Relaxed structures: LaAgPb

In LaAgPb, every Ag atom was replaced by Cu, Zn, Pd or Au. Each began in the structure of LaAgPb, and the atoms and the lattice relaxed within its symmetry.

LaAgPb (P63mc), relaxed in optPBE-vdW (VASP):
{"group": "P6_3mc", "cell": {"a": 4.962, "c": 7.937}, "sites": [["Ag", "2b", "1/3", "2/3", 0.1972], ["La", "2a", 0, 0, 0.4997], ["Pb", "2b", "1/3", "2/3", 0.7828]]}

LaAgPb (P63mc), relaxed in rev-vdW-DF2 (CP2K):
{"group": "P6_3mc", "cell": {"a": 4.957, "c": 7.907}, "sites": [["Ag", "2b", "1/3", "2/3", 0.1972], ["La", "2a", 0, 0, 0.0009], ["Pb", "2b", "1/3", "2/3", 0.7815]]}

LaCuPb (P63mc), relaxed in optPBE-vdW (VASP):
{"group": "P6_3mc", "cell": {"a": 4.768, "c": 7.934}, "sites": [["Cu", "2b", "1/3", "2/3", 0.1977], ["La", "2a", 0, 0, 0.0058], ["Pb", "2b", "1/3", "2/3", 0.7762]]}

LaZnPb (P63mc), unstable to distortion according to a learned potential, relaxed in optPBE-vdW (VASP):
{"group": "P6_3mc", "cell": {"a": 4.912, "c": 7.879}, "sites": [["La", "2a", 0, 0, 0.4942], ["Pb", "2b", "1/3", "2/3", 0.7445], ["Zn", "2b", "1/3", "2/3", 0.241]]}

LaPdPb (P63mc), unstable to distortion according to a learned potential, relaxed in optPBE-vdW (VASP):
{"group": "P6_3mc", "cell": {"a": 4.913, "c": 7.493}, "sites": [["La", "2a", 0, 0, 0.4947], ["Pb", "2b", "1/3", "2/3", 0.7486], ["Pd", "2b", "1/3", "2/3", 0.2364]]}

LaPdPb (P63mc), unstable to distortion according to a learned potential, relaxed in rev-vdW-DF2 (CP2K):
{"group": "P6_3mc", "cell": {"a": 4.9, "c": 7.507}, "sites": [["La", "2a", 0, 0, 0.4922], ["Pb", "2b", "1/3", "2/3", 0.7397], ["Pd", "2b", "1/3", "2/3", 0.2478]]}

LaAuPb (P63mc), relaxed in optPBE-vdW (VASP):
{"group": "P6_3mc", "cell": {"a": 4.94, "c": 7.965}, "sites": [["Au", "2b", "1/3", "2/3", 0.1872], ["La", "2a", 0, 0, 0.0076], ["Pb", "2b", "1/3", "2/3", 0.785]]}

LaAuPb (P63mc), relaxed in HSE06 (our DFT code):
{"group": "P6_3mc", "cell": {"a": 4.877, "c": 7.901}, "sites": [["Au", "2b", "1/3", "2/3", 0.1889], ["La", "2a", 0, 0, 0.006], ["Pb", "2b", "1/3", "2/3", 0.7848]]}

LaCuPb (P63mc), held on the lattice of LaAgPb, relaxed in PBEsol (our DFT code):
{"group": "P6_3mc", "cell": {"a": 4.863, "c": 7.751}, "sites": [["Cu", "2b", "1/3", "2/3", 0.1887], ["La", "2a", 0, 0, 0.0101], ["Pb", "2b", "1/3", "2/3", 0.7809]]}

LaCuPb (P63mc), held on the lattice of LaAgPb, relaxed in optPBE-vdW (VASP):
{"group": "P6_3mc", "cell": {"a": 4.962, "c": 7.937}, "sites": [["Cu", "2b", "1/3", "2/3", 0.1886], ["La", "2a", 0, 0, 0.0099], ["Pb", "2b", "1/3", "2/3", 0.7811]]}

LaCuPb (P63mc), held on the lattice of LaAgPb, relaxed in r2SCAN (our DFT code):
{"group": "P6_3mc", "cell": {"a": 4.905, "c": 7.953}, "sites": [["Cu", "2b", "1/3", "2/3", 0.1894], ["La", "2a", 0, 0, 0.0097], ["Pb", "2b", "1/3", "2/3", 0.7806]]}
